Relaxed structures: TiSi3O8

In TiSi3O8, every Ti atom was replaced by Zr, Sn or Hf. Each began in the structure of TiSi3O8, and the atoms and the lattice relaxed within its symmetry.

ZrSi3O8 (R3m), unstable to distortion according to a learned potential, relaxed in PBEsol (VASP):
{"group": "R3m", "cell": {"a": 5.443, "c": 27.994}, "sites": [["O", "3a", 0, 0, 0.1916], ["O", "3a", 0, 0, 0.6754], ["O", "9b", 0.0003, 0.5001, 0.9332], ["O", "9b", 0.1766, 0.3531, 0.7787], ["Si", "3a", 0, 0, 0.1342], ["Si", "3a", 0, 0, 0.2492], ["Si", "3a", 0, 0, 0.6175], ["Zr", "3a", 0, 0, 0.7461]]}

ZrSi3O8 (R3m), held on the lattice of TiSi3O8, relaxed in PBEsol (VASP):
{"group": "R3m", "cell": {"a": 5.38, "c": 26.951}, "sites": [["O", "3a", 0, 0, 0.1919], ["O", "3a", 0, 0, 0.6751], ["O", "9b", 0.0004, 0.5002, 0.9333], ["O", "9b", 0.1763, 0.3526, 0.7789], ["Si", "3a", 0, 0, 0.1337], ["Si", "3a", 0, 0, 0.2503], ["Si", "3a", 0, 0, 0.6163], ["Zr", "3a", 0, 0, 0.746]]}
